Relaxed structures: CrCu3

Biaxial strain was applied to CrCu3 in the (001) plane. Positive strain is tensile. Indices refer to the conventional cell of the ordered crystal (Pmmn). On the hexagonal axes of the simpler crystal in which Cr and Cu aren't told apart, (001) is of the type {10-10}. The atoms and the rest of the lattice relaxed, so that the only stress is the imposed one.

CrCu3 (Pmmn), spin-polarized, relaxed in PBEsol (GPAW):
{"group": "Pmmn", "origin": 2, "cell": {"a": 4.19, "b": 5.236, "c": 4.419}, "sites": [["Cr", "2a", 0.25, 0.25, 0.6589], ["Cu", "2b", 0.25, 0.75, 0.6764], ["Cu", "4e", 0.25, 0.5017, 0.1643]]}

CrCu3 (Pmmn), -2% biaxial strain in the (001) plane, spin-polarized, relaxed in PBEsol (GPAW):
{"group": "Pmmn", "origin": 2, "cell": {"a": 4.106, "b": 5.131, "c": 4.508}, "sites": [["Cr", "2a", 0.25, 0.25, 0.6522], ["Cu", "2b", 0.25, 0.75, 0.6743], ["Cu", "4e", 0.25, 0.5009, 0.1592]]}

CrCu3 (Pmmn), -1% biaxial strain in the (001) plane, spin-polarized, relaxed in PBEsol (GPAW):
{"group": "Pmmn", "origin": 2, "cell": {"a": 4.148, "b": 5.183, "c": 4.462}, "sites": [["Cr", "2a", 0.25, 0.25, 0.6557], ["Cu", "2b", 0.25, 0.75, 0.6752], ["Cu", "4e", 0.25, 0.5013, 0.1618]]}

CrCu3 (Pmmn), +1% biaxial strain in the (001) plane, spin-polarized, relaxed in PBEsol (GPAW):
{"group": "Pmmn", "origin": 2, "cell": {"a": 4.232, "b": 5.288, "c": 4.38}, "sites": [["Cr", "2a", 0.25, 0.25, 0.6621], ["Cu", "2b", 0.25, 0.75, 0.6777], ["Cu", "4e", 0.25, 0.5022, 0.1669]]}

CrCu3 (Pmmn), +2% biaxial strain in the (001) plane, spin-polarized, relaxed in PBEsol (GPAW):
{"group": "Pmmn", "origin": 2, "cell": {"a": 4.274, "b": 5.34, "c": 4.342}, "sites": [["Cr", "2a", 0.25, 0.25, 0.6652], ["Cu", "2b", 0.25, 0.75, 0.6794], ["Cu", "4e", 0.25, 0.5028, 0.1695]]}

CrCu3 (Pmmn), +2% biaxial strain in the (001) plane, other dimensions held, spin-polarized, relaxed in PBEsol (GPAW):
{"group": "Pmmn", "origin": 2, "cell": {"a": 4.274, "b": 5.34, "c": 4.419}, "sites": [["Cr", "2a", 0.25, 0.25, 0.6616], ["Cu", "2b", 0.25, 0.75, 0.6782], ["Cu", "4e", 0.25, 0.5023, 0.1666]]}
